Relaxed structures: Mg3La3AuIn2

Films of Mg3La3AuIn2 with (10-10) faces were cut to different thicknesses. Each has the bulk's composition, and bare surfaces. Indices refer to the conventional cell of the ordered crystal (P-62m). The in-plane lattice was held at the bulk's, and all atoms relaxed.

Mg3La3AuIn2 (P-62m), relaxed in PBEsol:
{"group": "P-62m", "cell": {"a": 7.654, "c": 4.709}, "sites": [["Au", "1a", 0, 0, 0], ["In", "2d", "1/3", "2/3", 0.5], ["La", "3f", 0, 0.4059, 0], ["Mg", "3g", 0, 0.7678, 0.5]]}

The (10-10) surface of Mg3La3AuIn2 (P-62m), 6.6 Å film, relaxed in r2SCAN:
9
Lattice="4.7268 0 0 0 7.8028 0 0 0 18.3807" pbc="T T F"
La 0 2.254 6.589
In 2.363 0.015 7.044
Mg 2.363 4.853 7.682
Mg 2.363 2.16 9.19
Au 0 3.854 9.19
La 0 7.051 9.19
Mg 2.363 4.853 10.699
In 2.363 0.015 11.337
La 0 2.254 11.792

The (10-10) surface of Mg3La3AuIn2 (P-62m), 6.6 Å film, relaxed in PBEsol:
9
Lattice="4.7088 0 0 0 7.654 0 0 0 18.3807" pbc="T T F"
La 0 2.21 6.627
In 2.354 0.014 7.035
Mg 2.354 4.761 7.692
Mg 2.354 2.093 9.19
Au 0 3.788 9.19
La 0 6.939 9.19
Mg 2.354 4.761 10.689
In 2.354 0.014 11.346
La 0 2.21 11.754

The (10-10) surface of Mg3La3AuIn2 (P-62m), 13.3 Å film, relaxed in r2SCAN:
18
Lattice="4.7268 0 0 0 7.8028 0 0 0 25.0093" pbc="T T F"
La 0 2.307 6.502
In 2.363 0.036 6.87
Mg 2.363 4.861 7.712
Mg 2.363 2.112 9.146
Au 0 3.884 9.147
La 0 7.055 9.088
Mg 2.363 4.789 10.747
In 2.363 7.778 11.346
La 0 2.292 11.872
La 0 6.193 13.137
In 2.363 3.877 13.663
Mg 2.363 0.887 14.262
La 0 3.154 15.921
Mg 2.363 6.013 15.863
Au 0 7.785 15.862
Mg 2.363 0.959 17.297
In 2.363 3.937 18.139
La 0 6.209 18.507

The (10-10) surface of Mg3La3AuIn2 (P-62m), 13.3 Å film, relaxed in PBEsol:
18
Lattice="4.7088 0 0 0 7.654 0 0 0 25.0093" pbc="T T F"
La 0 2.272 6.628
In 2.354 0.031 6.931
Mg 2.354 4.774 7.776
La 0 6.933 9.131
Mg 2.354 2.057 9.214
Au 0 3.815 9.231
Mg 2.354 4.698 10.785
In 2.354 7.625 11.36
La 0 2.238 11.901
La 0 6.065 13.109
In 2.354 3.798 13.649
Mg 2.354 0.871 14.225
Mg 2.354 5.884 15.795
Au 0 7.642 15.779
La 0 3.106 15.878
Mg 2.354 0.947 17.233
In 2.354 3.858 18.078
La 0 6.099 18.381

The (10-10) surface of Mg3La3AuIn2 (P-62m), 19.9 Å film, relaxed in r2SCAN:
27
Lattice="4.7268 0 0 0 7.8028 0 0 0 31.6379" pbc="T T F"
La 0 2.305 6.43
In 2.363 0.038 6.795
Mg 2.363 4.862 7.653
La 0 7.058 9.022
Mg 2.363 2.112 9.08
Au 0 3.88 9.082
Mg 2.363 4.793 10.69
In 2.363 7.78 11.291
La 0 2.289 11.807
La 0 6.221 13.08
In 2.363 3.898 13.579
Mg 2.363 0.898 14.257
Au 0 0.01 15.819
La 0 3.162 15.819
Mg 2.363 5.995 15.819
Mg 2.363 0.898 17.381
In 2.363 3.898 18.059
La 0 6.221 18.558
La 0 2.289 19.831
In 2.363 7.78 20.347
Mg 2.363 4.793 20.948
Mg 2.363 2.112 22.558
Au 0 3.88 22.556
La 0 7.058 22.616
Mg 2.363 4.862 23.984
In 2.363 0.038 24.842
La 0 2.305 25.208

The (10-10) surface of Mg3La3AuIn2 (P-62m), 19.9 Å film, relaxed in PBEsol:
27
Lattice="4.7088 0 0 0 7.654 0 0 0 31.6379" pbc="T T F"
La 0 2.275 6.618
In 2.354 0.04 6.925
Mg 2.354 4.781 7.776
La 0 6.937 9.133
Mg 2.354 2.061 9.209
Au 0 3.816 9.224
Mg 2.354 4.705 10.782
In 2.354 7.629 11.369
La 0 2.239 11.888
La 0 6.092 13.119
In 2.354 3.816 13.621
Mg 2.354 0.876 14.276
La 0 3.101 15.819
Mg 2.354 5.867 15.819
Au 0 7.652 15.819
Mg 2.354 0.876 17.362
In 2.354 3.816 18.017
La 0 6.092 18.519
La 0 2.239 19.749
In 2.354 7.629 20.268
Mg 2.354 4.705 20.856
Mg 2.354 2.061 22.429
Au 0 3.816 22.414
La 0 6.937 22.505
Mg 2.354 4.781 23.862
In 2.354 0.04 24.713
La 0 2.275 25.02
